Relaxed structures: MnPdF4

In MnPdF4, the spins of the Mn atoms were started parallel, alternating in sign from one plane of Mn to the next, or absent. Indices refer to the conventional cell of the ordered crystal (Cmmm). On the tetragonal axes of the simpler crystal in which Mn and Pd aren't told apart, (001) is of the type {001}, (010) is of the type {110} and (110) is of the type {100}. The atoms, the lattice and the sizes of the moments relaxed in each state.

MnPdF4 (Cmmm), spins ferromagnetic, relaxed in PBEsol (Quantum ESPRESSO):
{"group": "Cmmm", "cell": {"a": 7.0, "b": 7.049, "c": 3.213}, "sites": [["F", "4g", 0.223, 0.5, 0], ["F", "4j", 0, 0.1853, 0.5], ["Mn", "2a", 0, 0, 0], ["Pd", "2c", 0, 0.5, 0.5]]}

MnPdF4 (Cmmm), spins alternating (001) planes, relaxed in PBEsol (Quantum ESPRESSO):
{"group": "Cmmm", "cell": {"a": 6.955, "b": 7.425, "c": 3.054}, "sites": [["F", "4h", 0.1939, 0, 0.5], ["F", "4i", 0, 0.2476, 0], ["Mn", "2a", 0, 0, 0], ["Pd", "2c", 0, 0.5, 0.5]]}

MnPdF4 (Cmmm), spins alternating (010) planes, relaxed in PBEsol (Quantum ESPRESSO):
{"group": "Cmmm", "cell": {"a": 7.017, "b": 7.126, "c": 3.172}, "sites": [["F", "4g", 0.229, 0.5, 0], ["F", "4j", 0, 0.1823, 0.5], ["Mn", "2a", 0, 0, 0], ["Pd", "2c", 0, 0.5, 0.5]]}

MnPdF4 (started in Cmmm), spins alternating (110) planes, relaxed in PBEsol (Quantum ESPRESSO):
{"group": "P2/m", "cell": {"a": 5.057, "b": 3.085, "c": 10.144, "beta": 93.74}, "sites": [["F", "2m", 0.2489, 0, 0.8752], ["F", "2m", 0.2492, 0, 0.3751], ["F", "2n", 0.1946, 0.5, 0.5968], ["F", "2n", 0.1948, 0.5, 0.0967], ["Mn", "1a", 0, 0, 0], ["Mn", "1c", 0, 0, 0.5], ["Pd", "2n", 0.4999, 0.5, 0.7501]]}

MnPdF4 (Cmmm), no spin, relaxed in PBEsol (Quantum ESPRESSO):
{"group": "Cmmm", "cell": {"a": 7.411, "b": 7.8, "c": 2.65}, "sites": [["F", "4g", 0.2463, 0, 0], ["F", "4j", 0, 0.1749, 0.5], ["Mn", "2a", 0, 0, 0], ["Pd", "2c", 0, 0.5, 0.5]]}
